Relaxed structures from a DFT study of Ru on Li's site in LiNbO3 (R3c)

They can include metastable forms and reference structures, such as a clean host or a free molecule. Learned potentials proposed many of the starting structures, and made any amorphous part.

A periodic cell (Li15Nb16O48Ru, charge +1), relaxed in r2SCAN:
80
Lattice="-5.1376 -8.8986 0 -10.2753 0 0 -5.1376 -2.9662 -9.2559" pbc="T T T"
Li -15.396 -11.844 -9.251
Li -17.976 -7.428 -9.253
Ru -5.148 -2.959 -8.924
Nb -18.021 -10.404 -8.58
Nb -12.769 -10.408 -8.591
Nb -15.417 -5.88 -8.582
Nb -10.272 -5.93 -8.564
O -14.481 -10.607 -7.697
O -12.152 -8.885 -7.675
O -17.333 -8.85 -7.691
O -14.413 -7.251 -7.692
O -9.272 -7.279 -7.683
O -11.946 -6.139 -7.693
O -6.787 -6.089 -7.684
O -9.611 -4.397 -7.679
O -11.886 -2.828 -7.676
O -9.46 -10.46 -7.606
O -14.609 -4.371 -7.607
O -6.763 -2.97 -7.591
Li -15.402 -8.906 -6.988
Li -10.301 -8.828 -6.905
Li -12.764 -4.459 -6.916
Li -7.755 -4.516 -6.904
Nb -12.874 -7.401 -6.261
Nb -7.699 -7.443 -6.259
Nb -10.241 -2.93 -6.268
Nb -5.138 -2.967 -6.125
O -16.091 -10.314 -5.391
O -13.849 -8.777 -5.395
O -8.721 -8.763 -5.358
O -16.306 -7.598 -5.38
O -11.177 -7.607 -5.37
O -13.505 -5.862 -5.36
O -8.367 -5.869 -5.377
O -11.277 -4.312 -5.377
O -11.01 -10.343 -5.29
O -6.079 -4.363 -5.278
O -8.602 -3.169 -5.347
O -13.73 -3.084 -5.284
Li -10.269 -5.926 -4.662
Li -12.89 -10.383 -4.639
Li -7.685 -10.332 -4.643
Li -15.375 -5.967 -4.641
Nb -15.409 -8.893 -3.935
Nb -10.309 -8.855 -3.93
Nb -7.72 -4.493 -3.926
Nb -12.773 -4.431 -3.938
O -6.823 -9.088 -3.09
O -14.724 -7.348 -3.084
O -4.219 -4.634 -3.051
O -9.276 -1.366 -3.082
O -11.969 -9.047 -3.017
O -9.604 -7.346 -3.033
O -11.84 -5.803 -3.031
O -6.739 -5.841 -3.007
O -9.382 -4.648 -3.034
O -12.118 -2.913 -3.009
O -7.033 -2.924 -3.039
O -4.158 -1.341 -3.043
Li -12.857 -7.383 -2.345
Li -7.717 -7.449 -2.349
Li -10.235 -2.968 -2.347
Li -5.135 -2.964 -2.345
Nb -5.1 -5.864 -1.676
Nb -7.68 -1.525 -1.662
Nb -2.631 -1.481 -1.664
Nb -10.273 -5.93 -1.578
O -8.377 -8.826 -0.77
O -6.055 -7.341 -0.751
O -13.738 -6.129 -0.756
O -3.564 -2.856 -0.753
O -8.726 -2.836 -0.769
O -13.613 -8.878 -0.733
O -11.289 -7.289 -0.714
O -8.601 -6.129 -0.698
O -10.946 -4.375 -0.714
O -5.833 -4.391 -0.75
O -11.175 -1.566 -0.73
O -6.034 -1.649 -0.737
Li -7.723 -4.44 0

A periodic cell (Li15Nb16O48Ru, charge +3, atomic moments summing to 1.9 μB), relaxed in r2SCAN:
80
Lattice="-5.1376 -8.8986 0 -10.2753 0 0 -5.1376 -2.9662 -9.2559" pbc="T T T"
Li -7.766 -7.392 -9.246
Ru -5.146 -2.958 -9.04
Nb -17.819 -10.336 -8.6
Nb -12.952 -10.269 -8.586
Nb -15.443 -6.086 -8.582
Nb -10.275 -5.929 -8.533
O -9.403 -10.591 -7.773
O -14.732 -4.373 -7.754
O -14.532 -10.541 -7.657
O -17.281 -8.842 -7.651
O -12.155 -8.844 -7.664
O -9.263 -7.288 -7.674
O -11.962 -6.136 -7.678
O -6.813 -6.108 -7.672
O -9.606 -4.373 -7.674
O -11.853 -2.844 -7.668
O -6.704 -2.849 -7.74
O -14.43 -7.318 -7.647
Li -10.265 -8.876 -6.971
Li -12.82 -4.467 -6.975
Li -7.736 -4.464 -6.968
Li -15.414 -8.901 -6.813
Nb -12.832 -7.398 -6.206
Nb -7.726 -7.412 -6.208
Nb -10.266 -2.979 -6.208
Nb -5.142 -2.971 -6.135
O -16.081 -10.329 -5.359
O -13.84 -8.763 -5.359
O -8.723 -8.789 -5.371
O -16.32 -7.606 -5.355
O -13.524 -5.852 -5.364
O -8.582 -3.159 -5.361
O -10.984 -10.333 -5.342
O -11.159 -7.594 -5.334
O -8.388 -5.862 -5.34
O -6.103 -4.357 -5.326
O -11.274 -4.337 -5.34
O -13.729 -3.113 -5.339
Li -10.27 -5.93 -4.685
Li -12.891 -10.378 -4.637
Li -17.951 -10.335 -4.648
Li -15.385 -5.982 -4.641
Nb -15.408 -8.895 -3.912
Nb -10.302 -8.877 -3.927
Nb -7.699 -4.476 -3.919
Nb -12.807 -4.425 -3.926
O -6.82 -9.095 -3.058
O -14.736 -7.343 -3.056
O -9.269 -1.363 -3.054
O -11.947 -9.067 -3.013
O -9.592 -7.352 -3.032
O -11.85 -5.81 -3.029
O -6.735 -5.815 -2.993
O -9.39 -4.637 -3.034
O -4.232 -4.626 -3.035
O -12.14 -2.916 -3
O -7.028 -2.916 -3.032
O -4.151 -1.353 -3.027
Li -12.875 -7.415 -2.374
Li -7.692 -7.448 -2.373
Li -10.247 -2.939 -2.369
Li -5.141 -2.959 -2.301
Nb -10.271 -5.921 -1.691
Nb -5.074 -5.868 -1.657
Nb -2.649 -1.455 -1.659
Nb -7.697 -1.546 -1.645
O -11.263 -7.315 -0.751
O -13.631 -8.876 -0.709
O -8.377 -8.812 -0.745
O -6.032 -7.362 -0.698
O -13.719 -6.122 -0.738
O -8.591 -6.096 -0.74
O -10.976 -4.381 -0.743
O -5.805 -4.398 -0.722
O -8.727 -2.854 -0.749
O -3.558 -2.822 -0.725
O -6.05 -1.669 -0.719
O -11.143 -1.527 -0.68
Li -7.657 -4.402 -0.002
Li -5.119 -0.061 0

A periodic cell (Li15Nb16O48Ru, charge -1), relaxed in r2SCAN:
80
Lattice="-5.1376 -8.8986 0 -10.2753 0 0 -5.1376 -2.9662 -9.2559" pbc="T T T"
Li -7.727 -7.376 -9.186
Nb -10.359 -5.921 -8.647
Nb -18.02 -10.376 -8.495
Nb -12.843 -10.387 -8.473
Nb -15.389 -5.881 -8.53
O -17.285 -8.818 -7.663
O -9.279 -7.221 -7.661
O -6.791 -6.085 -7.656
O -9.642 -4.369 -7.713
O -14.569 -10.522 -7.621
O -9.381 -10.495 -7.572
O -12.166 -8.842 -7.592
O -14.423 -7.265 -7.647
O -11.985 -6.118 -7.645
O -14.678 -4.409 -7.593
O -11.888 -2.848 -7.65
O -6.78 -2.856 -7.55
Li -15.431 -8.877 -6.958
Li -10.263 -8.835 -6.931
Li -7.763 -4.487 -6.926
Li -12.827 -4.431 -6.904
Nb -10.249 -3.024 -6.28
Nb -5.147 -2.976 -6.257
Nb -12.825 -7.367 -6.226
Nb -7.694 -7.425 -6.232
O -13.785 -8.789 -5.351
O -11.281 -4.344 -5.351
O -8.57 -3.271 -5.443
O -16.142 -10.394 -5.335
O -10.941 -10.344 -5.311
O -8.709 -8.774 -5.332
O -16.301 -7.658 -5.33
O -11.161 -7.568 -5.322
O -13.545 -5.879 -5.303
O -8.371 -5.904 -5.335
O -6.091 -4.354 -5.327
O -13.745 -3.144 -5.318
Li -7.672 -1.579 -4.759
Li -15.436 -5.976 -4.63
Li -10.26 -5.909 -4.573
Li -2.598 -1.502 -4.643
Nb -15.283 -9.088 -4.016
Nb -10.28 -8.885 -3.915
Nb -7.662 -4.474 -3.91
Nb -12.849 -4.404 -3.903
O -9.126 -1.781 -3.433
O -11.972 -9.075 -3.052
O -6.671 -5.864 -3.056
O -14.561 -7.377 -2.965
O -9.615 -7.372 -2.99
O -11.844 -5.768 -3.029
O -9.343 -4.691 -3.03
O -4.233 -4.613 -2.998
O -6.952 -2.972 -3.026
O -12.148 -2.864 -3.025
O -4.119 -1.331 -3.009
O -6.752 -8.989 -2.91
Li -10.272 -3.077 -2.372
Li -12.702 -7.38 -2.288
Li -7.745 -7.354 -2.279
Li -5.165 -2.946 -2.274
Nb -7.896 -1.476 -1.772
Ru -15.318 -8.762 -1.61
Nb -5.078 -5.985 -1.627
Nb -10.302 -5.903 -1.553
Nb -2.592 -1.428 -1.586
O -8.756 -2.848 -0.768
O -13.504 -8.768 -0.687
O -8.428 -8.829 -0.67
O -11.293 -7.285 -0.718
O -13.735 -6.063 -0.655
O -5.803 -4.4 -0.713
O -10.997 -4.34 -0.727
O -3.536 -2.809 -0.711
O -6.13 -1.693 -0.725
O -11.115 -1.564 -0.703
O -6.318 -7.134 -0.635
O -8.677 -6.067 -0.635
Li -7.709 -4.451 -0.013
Li -5.23 -0.04 -0.025

A periodic cell (Li15Nb16O48Ru, atomic moments summing to 0.9 μB), relaxed in r2SCAN:
80
Lattice="-5.1376 -8.8986 0 -10.2753 0 0 -5.1376 -2.9662 -9.2559" pbc="T T T"
Li -17.975 -7.444 -9.247
Ru -5.167 -2.944 -8.903
Nb -18.014 -10.43 -8.608
Nb -12.747 -10.412 -8.596
Nb -15.402 -5.931 -8.63
Nb -10.276 -5.924 -8.567
O -14.479 -10.611 -7.695
O -17.353 -8.873 -7.658
O -12.139 -8.892 -7.667
O -14.405 -7.277 -7.687
O -9.281 -7.279 -7.691
O -11.95 -6.139 -7.694
O -6.804 -6.088 -7.657
O -9.603 -4.404 -7.672
O -11.877 -2.849 -7.679
O -9.459 -10.447 -7.602
O -14.646 -4.371 -7.594
O -6.784 -2.978 -7.575
Li -15.406 -8.918 -7.002
Li -10.283 -8.816 -6.905
Li -12.779 -4.465 -6.936
Li -7.758 -4.528 -6.898
Nb -12.879 -7.405 -6.26
Nb -7.654 -7.415 -6.309
Nb -10.242 -2.922 -6.279
Nb -5.123 -2.978 -6.149
O -16.096 -10.316 -5.388
O -13.842 -8.788 -5.39
O -16.289 -7.599 -5.375
O -11.185 -7.598 -5.371
O -13.509 -5.863 -5.363
O -8.392 -5.868 -5.354
O -11.274 -4.316 -5.378
O -11.012 -10.351 -5.288
O -8.733 -8.717 -5.334
O -6.077 -4.348 -5.257
O -8.608 -3.167 -5.345
O -13.72 -3.081 -5.283
Li -7.694 -10.303 -4.661
Li -10.27 -5.932 -4.659
Li -15.37 -5.961 -4.643
Li -7.748 -1.496 -4.642
Nb -10.278 -8.875 -3.975
Nb -7.722 -4.522 -3.956
Nb -15.409 -8.889 -3.934
Nb -12.763 -4.421 -3.946
O -6.82 -9.086 -3.084
O -14.713 -7.348 -3.082
O -4.214 -4.629 -3.055
O -9.28 -1.366 -3.088
O -11.965 -9.036 -3.019
O -9.625 -7.364 -2.996
O -6.73 -5.854 -3.012
O -11.848 -5.801 -3.035
O -9.389 -4.64 -3.008
O -12.105 -2.914 -3.002
O -7.063 -2.947 -3.008
O -4.147 -1.355 -3.047
Li -7.728 -7.453 -2.358
Li -5.144 -2.966 -2.358
Li -12.844 -7.378 -2.341
Li -10.213 -2.962 -2.335
Nb -5.102 -5.856 -1.685
Nb -7.638 -1.498 -1.705
Nb -2.631 -1.486 -1.658
Nb -10.244 -5.933 -1.613
O -8.382 -8.828 -0.768
O -6.053 -7.336 -0.76
O -13.746 -6.124 -0.754
O -5.838 -4.39 -0.75
O -3.559 -2.867 -0.751
O -13.641 -8.881 -0.723
O -11.307 -7.266 -0.691
O -8.594 -6.127 -0.691
O -10.965 -4.378 -0.699
O -8.739 -2.773 -0.727
O -11.193 -1.553 -0.713
O -6.012 -1.649 -0.737
Li -10.26 -8.857 0
Li -7.731 -4.418 -0.012

A periodic cell (Li15Nb16O48Ru, charge +2, atomic moments summing to 1 μB), relaxed in r2SCAN:
80
Lattice="-5.1376 -8.8986 0 -10.2753 0 0 -5.1376 -2.9662 -9.2559" pbc="T T T"
Li -7.739 -7.395 -9.254
Li -10.252 -2.983 -9.245
Ru -5.175 -3.013 -8.995
Nb -17.879 -10.344 -8.582
Nb -12.862 -10.338 -8.592
Nb -15.422 -5.966 -8.568
Nb -10.272 -5.932 -8.551
O -14.499 -10.577 -7.686
O -9.427 -10.572 -7.745
O -12.151 -8.865 -7.672
O -17.292 -8.841 -7.654
O -14.426 -7.289 -7.676
O -9.265 -7.286 -7.678
O -11.957 -6.137 -7.69
O -6.808 -6.094 -7.68
O -9.603 -4.39 -7.672
O -6.716 -2.909 -7.67
O -11.852 -2.832 -7.667
O -14.673 -4.396 -7.637
Li -10.265 -8.874 -6.958
Li -15.387 -8.903 -6.891
Li -12.781 -4.456 -6.949
Li -7.741 -4.476 -6.931
Nb -12.848 -7.394 -6.237
Nb -7.715 -7.4 -6.22
Nb -10.254 -2.964 -6.231
Nb -5.117 -2.978 -6.131
O -16.076 -10.317 -5.38
O -13.843 -8.763 -5.38
O -8.717 -8.771 -5.371
O -16.315 -7.587 -5.36
O -11.167 -7.597 -5.352
O -13.511 -5.855 -5.363
O -8.388 -5.852 -5.355
O -11.268 -4.324 -5.354
O -8.582 -3.157 -5.354
O -10.98 -10.332 -5.346
O -6.085 -4.351 -5.29
O -13.712 -3.092 -5.305
Li -17.948 -10.324 -4.657
Li -10.272 -5.922 -4.663
Li -12.881 -10.375 -4.647
Li -15.374 -5.967 -4.628
Nb -15.411 -8.893 -3.927
Nb -10.305 -8.861 -3.934
Nb -7.704 -4.468 -3.911
Nb -12.803 -4.433 -3.919
O -6.826 -9.094 -3.084
O -14.729 -7.347 -3.064
O -9.272 -1.357 -3.065
O -4.162 -1.358 -3.051
O -11.96 -9.06 -3.021
O -9.593 -7.36 -3.031
O -11.841 -5.815 -3.037
O -6.738 -5.818 -3.005
O -9.388 -4.641 -3.021
O -4.227 -4.636 -3.044
O -12.129 -2.921 -3.002
O -7.029 -2.916 -3.025
Li -12.863 -7.383 -2.371
Li -7.693 -7.448 -2.36
Li -10.242 -2.946 -2.354
Li -5.147 -2.975 -2.324
Nb -2.661 -1.473 -1.675
Nb -10.275 -5.911 -1.635
Nb -5.099 -5.89 -1.643
Nb -7.694 -1.513 -1.641
O -8.39 -8.83 -0.757
O -6.09 -7.347 -0.757
O -8.739 -2.839 -0.762
O -13.651 -8.895 -0.683
O -11.295 -7.315 -0.743
O -13.727 -6.125 -0.74
O -8.61 -6.109 -0.712
O -10.972 -4.396 -0.715
O -5.82 -4.396 -0.735
O -3.577 -2.843 -0.745
O -6.052 -1.652 -0.72
O -11.174 -1.573 -0.74
Li -7.697 -4.414 -0.007

A periodic cell (Li15Nb16O48Ru, charge +5, atomic moments summing to 1.9 μB), relaxed in r2SCAN:
80
Lattice="-5.1376 -8.8986 0 -10.2753 0 0 -5.1376 -2.9662 -9.2559" pbc="T T T"
Li -7.768 -7.376 -9.24
Ru -5.156 -2.954 -9.096
Nb -17.799 -10.334 -8.597
Nb -12.988 -10.272 -8.56
Nb -15.429 -6.105 -8.558
Nb -10.278 -5.933 -8.515
O -9.419 -10.673 -7.791
O -14.771 -4.316 -7.774
O -6.647 -2.835 -7.762
O -12.149 -8.86 -7.661
O -9.26 -7.29 -7.663
O -11.971 -6.146 -7.677
O -6.804 -6.092 -7.672
O -9.615 -4.37 -7.668
O -11.863 -2.848 -7.662
O -14.553 -10.534 -7.635
O -17.285 -8.844 -7.637
O -14.437 -7.336 -7.623
Li -10.277 -8.88 -6.991
Li -12.825 -4.462 -7.009
Li -7.737 -4.47 -6.998
Li -15.426 -8.904 -6.782
Nb -12.844 -7.388 -6.204
Nb -7.729 -7.429 -6.208
Nb -10.255 -2.977 -6.205
Nb -5.142 -2.973 -6.094
O -8.729 -8.785 -5.353
O -13.516 -5.846 -5.35
O -8.577 -3.169 -5.356
O -16.07 -10.335 -5.348
O -10.998 -10.325 -5.331
O -13.839 -8.754 -5.349
O -16.329 -7.618 -5.347
O -11.156 -7.583 -5.326
O -8.386 -5.863 -5.328
O -6.09 -4.37 -5.304
O -11.263 -4.346 -5.325
O -13.717 -3.097 -5.325
Li -12.912 -10.383 -4.683
Li -17.94 -10.315 -4.707
Li -15.373 -6.004 -4.692
Li -10.262 -5.93 -4.698
Nb -15.404 -8.896 -3.909
Nb -10.354 -8.83 -3.947
Nb -7.715 -4.53 -3.939
Nb -12.742 -4.406 -3.947
O -14.739 -7.331 -3.056
O -9.269 -1.366 -3.051
O -6.818 -9.098 -3.039
O -11.961 -9.05 -2.987
O -9.6 -7.352 -3.016
O -11.851 -5.801 -3.004
O -6.735 -5.826 -2.963
O -9.383 -4.641 -3.015
O -4.217 -4.579 -3.039
O -12.127 -2.908 -2.969
O -7.02 -2.929 -3.033
O -4.194 -1.359 -3.021
Li -12.874 -7.403 -2.391
Li -7.715 -7.448 -2.409
Li -10.236 -2.953 -2.392
Li -5.16 -2.959 -2.298
Nb -10.269 -5.919 -1.678
Nb -5.01 -5.777 -1.741
Nb -7.665 -1.624 -1.704
Nb -2.756 -1.45 -1.731
O -13.729 -8.872 -0.719
O -8.34 -8.812 -0.721
O -5.939 -7.454 -0.688
O -11.268 -7.32 -0.742
O -13.742 -6.141 -0.706
O -8.576 -6.111 -0.728
O -10.963 -4.368 -0.727
O -5.799 -4.408 -0.72
O -8.735 -2.826 -0.712
O -3.557 -2.815 -0.714
O -6.061 -1.675 -0.715
O -11.073 -1.422 -0.691
Li -7.634 -4.41 -0.005
Li -5.127 -0.081 0.001

A periodic cell (Li15Nb16O48Ru, charge +4, atomic moments summing to 2.8 μB), relaxed in r2SCAN:
80
Lattice="-5.1376 -8.8986 0 -10.2753 0 0 -5.1376 -2.9662 -9.2559" pbc="T T T"
Li -12.791 -7.364 -9.252
Li -10.259 -3.035 -9.253
Li -7.775 -7.39 -9.248
Ru -5.134 -2.964 -9.075
Nb -17.819 -10.332 -8.585
Nb -12.956 -10.265 -8.58
Nb -15.454 -6.088 -8.578
Nb -10.274 -5.931 -8.523
O -9.411 -10.626 -7.774
O -14.763 -4.332 -7.771
O -6.642 -2.841 -7.767
O -12.154 -8.847 -7.66
O -9.26 -7.29 -7.67
O -11.962 -6.138 -7.677
O -6.817 -6.098 -7.668
O -9.608 -4.374 -7.67
O -11.856 -2.845 -7.665
O -14.526 -10.546 -7.646
O -17.277 -8.839 -7.643
O -14.435 -7.308 -7.639
Li -10.268 -8.881 -6.981
Li -12.826 -4.463 -6.988
Li -7.73 -4.454 -6.984
Li -15.41 -8.899 -6.805
Nb -12.837 -7.389 -6.206
Nb -7.727 -7.42 -6.207
Nb -10.26 -2.978 -6.208
Nb -5.136 -2.965 -6.107
O -16.076 -10.332 -5.359
O -13.842 -8.754 -5.36
O -8.73 -8.786 -5.366
O -16.326 -7.608 -5.353
O -13.521 -5.843 -5.36
O -8.578 -3.165 -5.359
O -10.996 -10.325 -5.334
O -11.16 -7.588 -5.324
O -8.393 -5.863 -5.331
O -6.096 -4.361 -5.32
O -11.268 -4.341 -5.33
O -13.719 -3.102 -5.327
Li -12.905 -10.375 -4.659
Li -17.945 -10.323 -4.662
Li -15.379 -5.99 -4.66
Li -10.27 -5.931 -4.686
Nb -15.409 -8.896 -3.916
Nb -10.324 -8.856 -3.93
Nb -7.715 -4.511 -3.934
Nb -12.776 -4.42 -3.934
O -6.822 -9.097 -3.063
O -14.739 -7.341 -3.057
O -9.265 -1.364 -3.058
O -11.954 -9.056 -2.996
O -9.59 -7.35 -3.019
O -11.847 -5.811 -3.015
O -6.736 -5.82 -2.984
O -9.385 -4.634 -3.017
O -4.225 -4.617 -3.031
O -12.137 -2.917 -2.991
O -7.017 -2.923 -3.036
O -4.163 -1.351 -3.028
Li -7.695 -7.453 -2.384
Li -12.876 -7.407 -2.384
Li -10.247 -2.937 -2.376
Li -5.136 -2.962 -2.299
Nb -10.274 -5.927 -1.68
Nb -5.047 -5.832 -1.691
Nb -7.67 -1.607 -1.69
Nb -2.691 -1.451 -1.685
O -13.7 -8.882 -0.71
O -8.368 -8.817 -0.73
O -6.005 -7.422 -0.705
O -11.27 -7.317 -0.74
O -13.731 -6.138 -0.72
O -8.582 -6.1 -0.731
O -10.975 -4.377 -0.734
O -5.804 -4.409 -0.72
O -8.729 -2.835 -0.727
O -3.562 -2.819 -0.724
O -6.057 -1.673 -0.718
O -11.119 -1.489 -0.704

A periodic cell (Li15Nb16O48Ru, charge +7), relaxed in r2SCAN:
80
Lattice="-5.1376 -8.8986 0 -10.2753 0 0 -5.1376 -2.9662 -9.2559" pbc="T T T"
Li -7.788 -7.358 -9.25
Li -12.751 -7.379 -9.245
Ru -5.133 -2.968 -9.086
Nb -17.774 -10.271 -8.571
Nb -13.035 -10.26 -8.561
Nb -15.426 -6.165 -8.566
Nb -10.274 -5.931 -8.506
O -9.408 -10.678 -7.802
O -14.813 -4.301 -7.796
O -6.595 -2.811 -7.792
O -12.145 -8.886 -7.656
O -9.234 -7.284 -7.663
O -11.968 -6.164 -7.671
O -6.783 -6.057 -7.658
O -9.628 -4.359 -7.664
O -11.895 -2.838 -7.666
O -14.588 -10.512 -7.629
O -17.224 -8.802 -7.629
O -14.43 -7.373 -7.621
Li -10.29 -8.846 -7.001
Li -12.793 -4.466 -7.009
Li -7.749 -4.48 -7.008
Li -15.41 -8.9 -6.742
Nb -12.855 -7.384 -6.201
Nb -7.725 -7.437 -6.205
Nb -10.253 -2.971 -6.205
Nb -5.137 -2.959 -6.063
O -8.578 -3.169 -5.353
O -16.063 -10.336 -5.324
O -11.006 -10.315 -5.324
O -8.726 -8.779 -5.343
O -13.843 -8.746 -5.326
O -16.331 -7.62 -5.322
O -11.158 -7.585 -5.327
O -8.397 -5.863 -5.331
O -13.518 -5.842 -5.342
O -6.089 -4.364 -5.304
O -11.267 -4.347 -5.332
O -13.712 -3.091 -5.322
Li -12.924 -10.379 -4.74
Li -17.936 -10.312 -4.731
Li -15.377 -6.002 -4.734
Li -10.274 -5.933 -4.732
Nb -10.376 -8.812 -3.96
Nb -7.734 -4.575 -3.965
Nb -12.718 -4.403 -3.961
Nb -15.411 -8.896 -3.902
O -6.817 -9.09 -3.014
O -11.969 -9.047 -2.956
O -9.601 -7.352 -3.015
O -14.737 -7.344 -3.015
O -11.846 -5.797 -3.007
O -6.727 -5.834 -2.959
O -9.375 -4.635 -3.005
O -4.206 -4.559 -3.025
O -6.982 -2.963 -3.038
O -12.127 -2.899 -2.968
O -9.268 -1.365 -3.015
O -4.219 -1.36 -3.024
Li -12.861 -7.379 -2.422
Li -7.724 -7.45 -2.423
Li -10.239 -2.962 -2.421
Li -5.137 -2.965 -2.279
Nb -5.012 -5.742 -1.777
Nb -7.606 -1.685 -1.776
Nb -2.793 -1.467 -1.772
Nb -10.27 -5.933 -1.695
O -13.846 -8.904 -0.701
O -8.297 -8.834 -0.684
O -5.912 -7.54 -0.688
O -11.286 -7.316 -0.743
O -13.775 -6.192 -0.682
O -8.572 -6.121 -0.737
O -10.965 -4.364 -0.737
O -5.798 -4.418 -0.707
O -8.748 -2.76 -0.674
O -3.561 -2.817 -0.714
O -6.055 -1.686 -0.713
O -11.057 -1.355 -0.694
Li -5.152 -0.098 -0.001

A periodic cell (Li15Nb16O48Ru, charge +6, atomic moments summing to 0.9 μB), relaxed in r2SCAN:
80
Lattice="-5.1376 -8.8986 0 -10.2753 0 0 -5.1376 -2.9662 -9.2559" pbc="T T T"
Li -10.27 -3.054 -9.253
Li -7.77 -7.363 -9.246
Ru -5.145 -2.965 -9.09
Nb -17.786 -10.303 -8.588
Nb -12.999 -10.25 -8.579
Nb -15.408 -6.132 -8.534
Nb -10.278 -5.938 -8.511
O -9.415 -10.686 -7.796
O -14.772 -4.331 -7.766
O -6.599 -2.814 -7.782
O -12.14 -8.869 -7.655
O -9.249 -7.291 -7.661
O -11.975 -6.157 -7.677
O -6.792 -6.072 -7.667
O -9.623 -4.373 -7.665
O -11.874 -2.837 -7.659
O -14.548 -10.538 -7.634
O -17.256 -8.823 -7.634
O -14.435 -7.379 -7.617
Li -10.278 -8.867 -6.99
Li -12.813 -4.463 -7.022
Li -7.744 -4.473 -7.009
Li -15.416 -8.919 -6.765
Nb -12.848 -7.388 -6.202
Nb -7.727 -7.437 -6.21
Nb -10.251 -2.975 -6.208
Nb -5.134 -2.979 -6.078
O -8.573 -3.175 -5.356
O -16.059 -10.337 -5.337
O -10.997 -10.326 -5.332
O -13.836 -8.753 -5.335
O -8.727 -8.779 -5.344
O -16.328 -7.622 -5.339
O -11.154 -7.579 -5.327
O -8.39 -5.867 -5.329
O -13.517 -5.846 -5.347
O -6.085 -4.375 -5.295
O -11.265 -4.346 -5.324
O -13.711 -3.093 -5.32
Li -12.916 -10.388 -4.71
Li -17.933 -10.312 -4.736
Li -15.372 -6.01 -4.708
Li -10.265 -5.93 -4.714
Nb -10.379 -8.812 -3.957
Nb -7.724 -4.559 -3.955
Nb -12.733 -4.405 -3.954
Nb -15.406 -8.886 -3.906
O -6.82 -9.096 -3.027
O -11.971 -9.046 -2.968
O -9.606 -7.356 -3.011
O -14.737 -7.329 -3.05
O -11.853 -5.8 -3.001
O -6.737 -5.83 -2.957
O -9.383 -4.643 -3.015
O -4.211 -4.574 -3.029
O -12.127 -2.903 -2.964
O -7.011 -2.944 -3.03
O -9.273 -1.357 -3.022
O -4.227 -1.372 -3.03
Li -7.723 -7.45 -2.423
Li -12.873 -7.389 -2.405
Li -10.235 -2.964 -2.419
Li -5.162 -2.976 -2.289
Nb -5.012 -5.769 -1.751
Nb -2.802 -1.462 -1.779
Nb -10.279 -5.91 -1.684
Nb -7.64 -1.66 -1.737
O -13.786 -8.864 -0.699
O -8.311 -8.831 -0.704
O -5.94 -7.466 -0.676
O -11.273 -7.317 -0.739
O -13.756 -6.156 -0.689
O -8.576 -6.106 -0.736
O -10.958 -4.356 -0.725
O -5.8 -4.41 -0.716
O -8.762 -2.794 -0.703
O -3.559 -2.814 -0.713
O -6.063 -1.679 -0.711
O -11.065 -1.333 -0.692
Li -7.628 -4.406 -0.009
